Relaxed structures: In3ZnGa11P15

A second Zn atom was put on Ga sites at different distances from the first, in Zn-doped InGa4P5. All runs used one cell of 30 atoms, in which the atoms and the lattice relaxed.

In3ZnGa11P15 (P1), relaxed in r2SCAN:
30
Lattice="-8.7537 0.0131 0.0032 0.0131 -8.7788 0.0023 4.3804 -4.3981 8.2761" pbc="T T T"
Ga -6.063 -7.891 0.013
Ga -0.854 -6.099 0.009
In -4.38 -4.4 0.02
Ga -7.9 -2.662 0.007
Ga -2.655 -0.87 0.004
P -1.804 -7.851 1.294
P -6.918 -0.92 1.286
P 0.009 -4.386 1.389
P -5.303 -6.23 1.485
P -3.459 -2.537 1.478
Ga -3.496 -7.046 2.734
Ga -1.713 -3.52 2.743
In 0.028 -8.776 2.781
Zn -7.03 -5.257 2.76
Ga -5.256 -1.712 2.777
P -2.534 -5.32 4.047
P -6.218 -3.445 4.036
P -4.363 -8.758 4.145
P -0.918 -10.629 4.233
P 0.947 -6.937 4.231
Ga 0.901 -11.448 5.507
Ga -2.646 -9.65 5.526
Ga 2.649 -7.912 5.522
Ga -0.851 -6.136 5.505
In -4.386 -4.367 5.498
P 1.846 -9.715 6.818
P -1.833 -7.848 6.82
P 0.008 -4.398 6.887
P -3.428 -11.325 6.999
P 3.453 -6.225 6.978

In3ZnGa11P15 (P1), relaxed in PBEsol:
30
Lattice="-8.7276 0.0121 0.0026 0.0121 -8.7518 0.002 4.3674 -4.3838 8.2447" pbc="T T T"
Ga -6.045 -7.866 0.012
Ga -0.853 -6.079 0.01
In -4.367 -4.389 0.02
Ga -7.876 -2.655 0.008
Ga -2.648 -0.868 0.003
P -1.799 -7.828 1.289
P -6.898 -0.917 1.281
P 0.015 -4.377 1.388
P -5.294 -6.207 1.484
P -3.451 -2.531 1.471
Ga -3.486 -7.024 2.724
Zn -7.01 -5.241 2.747
Ga -1.708 -3.51 2.731
In 0.027 -8.75 2.772
Ga -5.241 -1.708 2.769
P -2.528 -5.303 4.033
P -6.202 -3.443 4.015
P -4.351 -8.731 4.128
P -0.915 -10.596 4.216
P 0.946 -6.909 4.207
Ga 0.9 -11.413 5.486
Ga -2.638 -9.62 5.504
Ga 2.639 -7.885 5.499
Ga -0.848 -6.117 5.484
In -4.374 -4.352 5.477
P 1.839 -9.684 6.792
P -1.826 -7.824 6.794
P 3.444 -6.204 6.95
P 0.007 -4.384 6.86
P -3.42 -11.291 6.972

In3ZnGa11P15 (P1), relaxed in r2SCAN+D3(BJ):
30
Lattice="-8.7131 0.0134 0.0034 0.0134 -8.7388 0.0024 4.36 -4.3783 8.2382" pbc="T T T"
Ga -6.034 -7.855 0.012
Ga -0.85 -6.071 0.009
In -4.359 -4.38 0.02
Ga -7.862 -2.65 0.008
Ga -2.643 -0.866 0.004
P -1.796 -7.816 1.287
P -6.885 -0.916 1.279
P 0.01 -4.367 1.383
P -5.28 -6.201 1.48
P -3.443 -2.525 1.472
Ga -3.479 -7.014 2.723
Zn -6.998 -5.233 2.747
Ga -1.705 -3.504 2.731
In 0.029 -8.737 2.769
Ga -5.232 -1.704 2.765
P -2.522 -5.296 4.028
P -6.191 -3.43 4.016
P -4.342 -8.717 4.126
P -0.914 -10.581 4.215
P 0.943 -6.904 4.212
Ga 0.898 -11.396 5.483
Ga -2.634 -9.606 5.501
Ga 2.637 -7.875 5.496
Ga -0.847 -6.107 5.48
In -4.366 -4.347 5.473
P 1.838 -9.671 6.787
P -1.825 -7.812 6.788
P 3.437 -6.197 6.947
P 0.007 -4.378 6.855
P -3.412 -11.273 6.968

In3Zn2Ga10P15 (P1), close pair, relaxed in r2SCAN:
30
Lattice="-8.7058 0.013 -0.0005 0.0129 -8.7923 0 4.3599 -4.4026 8.2946" pbc="T T T"
Ga -6.038 -7.905 0.009
Ga -0.834 -6.106 0.01
In -4.347 -4.39 0.038
Ga -7.859 -2.673 0.01
Ga -2.655 -0.874 0.009
P -1.798 -7.86 1.287
P -6.894 -0.919 1.287
P 0.007 -4.396 1.379
P -5.269 -6.244 1.48
P -3.423 -2.535 1.48
In 0.013 -8.792 2.801
Ga -3.472 -7.059 2.765
Zn -6.997 -5.255 2.758
Zn -1.696 -3.524 2.758
Ga -5.22 -1.72 2.765
P -2.506 -5.332 4.037
P -6.186 -3.447 4.036
P -0.916 -10.647 4.236
P -4.34 -8.786 4.151
P 0.943 -6.938 4.236
Ga 0.886 -11.449 5.516
Ga -2.609 -9.659 5.535
Ga 2.635 -7.926 5.536
Ga -0.86 -6.136 5.516
In -4.346 -4.39 5.491
P 1.842 -9.727 6.838
P -1.815 -7.858 6.838
P 0.007 -4.396 6.893
P -3.404 -11.352 6.989
P 3.431 -6.233 6.99

In3Zn2Ga10P15 (P1), close pair, relaxed in PBEsol:
30
Lattice="-8.6815 0.0128 0.0004 0.0127 -8.7629 0 4.3467 -4.3878 8.2559" pbc="T T T"
Ga -6.02 -7.877 0.01
Ga -0.831 -6.082 0.014
In -4.334 -4.375 0.038
Ga -7.838 -2.668 0.014
Ga -2.649 -0.873 0.01
P -1.792 -7.835 1.283
P -6.877 -0.915 1.283
P 0.006 -4.381 1.387
P -5.259 -6.218 1.479
P -3.41 -2.532 1.479
Zn -6.977 -5.238 2.742
Zn -1.692 -3.512 2.742
In 0.013 -8.763 2.79
Ga -3.462 -7.034 2.753
Ga -5.207 -1.716 2.753
P -2.498 -5.306 4.014
P -6.171 -3.444 4.014
P -4.328 -8.756 4.132
P -0.916 -10.618 4.209
P 0.941 -6.908 4.209
Ga 0.884 -11.411 5.49
Ga -2.602 -9.628 5.507
Ga 2.627 -7.898 5.507
Ga -0.859 -6.115 5.49
In -4.335 -4.375 5.466
P 1.835 -9.693 6.807
P -1.81 -7.832 6.807
P 0.006 -4.381 6.861
P -3.398 -11.314 6.957
P 3.422 -6.212 6.957

In3Zn2Ga10P15 (P1), close pair, relaxed in r2SCAN+D3(BJ):
30
Lattice="-8.6667 0.0135 0.0003 0.0134 -8.7517 0 4.3397 -4.3826 8.2534" pbc="T T T"
Ga -6.01 -7.868 0.009
Ga -0.83 -6.077 0.011
In -4.327 -4.369 0.038
Ga -7.823 -2.661 0.011
Ga -2.643 -0.871 0.009
P -1.79 -7.824 1.28
P -6.863 -0.914 1.281
P 0.007 -4.376 1.375
P -5.247 -6.215 1.475
P -3.407 -2.524 1.475
Zn -6.966 -5.231 2.744
Zn -1.688 -3.507 2.744
In 0.013 -8.752 2.787
Ga -3.456 -7.027 2.752
Ga -5.197 -1.712 2.752
P -2.494 -5.306 4.015
P -6.16 -3.432 4.016
P -4.32 -8.745 4.131
P -0.913 -10.599 4.215
P 0.939 -6.904 4.215
Ga 0.883 -11.397 5.489
Ga -2.598 -9.614 5.508
Ga 2.624 -7.889 5.508
Ga -0.856 -6.107 5.489
In -4.327 -4.369 5.464
P 1.834 -9.682 6.803
P -1.807 -7.821 6.804
P 0.006 -4.376 6.859
P -3.389 -11.299 6.956
P 3.416 -6.205 6.956

In3Zn2Ga10P15 (P1), far pair, relaxed in r2SCAN:
30
Lattice="-8.7251 0.0188 0.0015 0.0187 -8.7852 -0.0001 4.3705 -4.4018 8.2816" pbc="T T T"
Ga -6.061 -7.894 0.009
Ga -2.645 -0.868 0.006
P -1.802 -7.855 1.299
P -6.897 -0.917 1.298
P 0.02 -4.397 1.373
P -5.286 -6.221 1.468
P -3.439 -2.54 1.48
Ga -3.5 -7.055 2.746
In 0.021 -8.794 2.797
Zn -7.002 -5.254 2.762
Ga -1.683 -3.516 2.752
Ga -5.229 -1.699 2.789
P -2.522 -5.321 4.042
P -6.179 -3.449 4.04
P -4.338 -8.76 4.148
P -0.912 -10.644 4.24
P 0.936 -6.936 4.234
Ga 0.903 -11.452 5.495
Zn -2.631 -9.653 5.52
Ga 2.652 -7.923 5.507
Ga -0.854 -6.132 5.528
In -4.353 -4.362 5.52
P 1.848 -9.723 6.816
P -1.83 -7.851 6.806
P 0.012 -4.389 6.895
P -3.4 -11.324 6.994
P 3.446 -6.24 6.98
Ga 3.534 -10.52 8.279
In -0.005 -8.786 8.281
Ga -3.482 -7.059 8.28

In3Zn2Ga10P15 (P1), far pair, relaxed in PBEsol:
30
Lattice="-8.7018 0.019 0.002 0.019 -8.7495 -0.0005 4.3585 -4.3838 8.2482" pbc="T T T"
Ga -6.044 -7.859 0.007
Ga -2.639 -0.866 0.005
P -1.796 -7.824 1.295
P -6.879 -0.912 1.293
P 0.025 -4.382 1.374
P -5.278 -6.19 1.468
P -3.431 -2.532 1.475
Ga -3.491 -7.026 2.734
Zn -6.984 -5.233 2.749
Ga -1.677 -3.5 2.74
In 0.022 -8.76 2.786
Ga -5.216 -1.691 2.779
P -2.516 -5.298 4.028
P -6.165 -3.443 4.02
P -4.321 -8.727 4.137
P -0.915 -10.596 4.228
P 0.935 -6.903 4.212
Ga 0.902 -11.405 5.471
Zn -2.624 -9.615 5.495
Ga 2.645 -7.89 5.481
Ga -0.852 -6.108 5.507
In -4.342 -4.343 5.499
P 1.842 -9.683 6.789
P -1.826 -7.828 6.775
P 0.011 -4.37 6.868
P -3.389 -11.271 6.961
P 3.438 -6.214 6.952
Ga 3.525 -10.476 8.246
In -0.005 -8.75 8.248
Ga -3.471 -7.031 8.247

In3Zn2Ga10P15 (P1), far pair, relaxed in r2SCAN+D3(BJ):
30
Lattice="-8.6826 0.0183 0.0015 0.0183 -8.7453 -0.0002 4.349 -4.3816 8.2428" pbc="T T T"
Ga -6.032 -7.858 0.008
Ga -2.633 -0.865 0.006
P -1.794 -7.819 1.291
P -6.863 -0.913 1.291
P 0.021 -4.377 1.368
P -5.262 -6.192 1.462
P -3.422 -2.529 1.474
Ga -3.482 -7.023 2.733
Zn -6.969 -5.23 2.749
Ga -1.674 -3.5 2.739
In 0.021 -8.754 2.785
Ga -5.204 -1.691 2.776
P -2.509 -5.297 4.022
P -6.151 -3.435 4.019
P -4.316 -8.721 4.129
P -0.91 -10.596 4.221
P 0.932 -6.903 4.214
Ga 0.899 -11.4 5.47
Zn -2.619 -9.61 5.494
Ga 2.64 -7.887 5.481
Ga -0.85 -6.103 5.503
In -4.332 -4.343 5.494
P 1.839 -9.679 6.783
P -1.822 -7.816 6.772
P 3.429 -6.212 6.948
P 0.012 -4.369 6.863
P -3.383 -11.271 6.961
Ga 3.516 -10.471 8.241
In -0.006 -8.746 8.242
Ga -3.464 -7.028 8.242
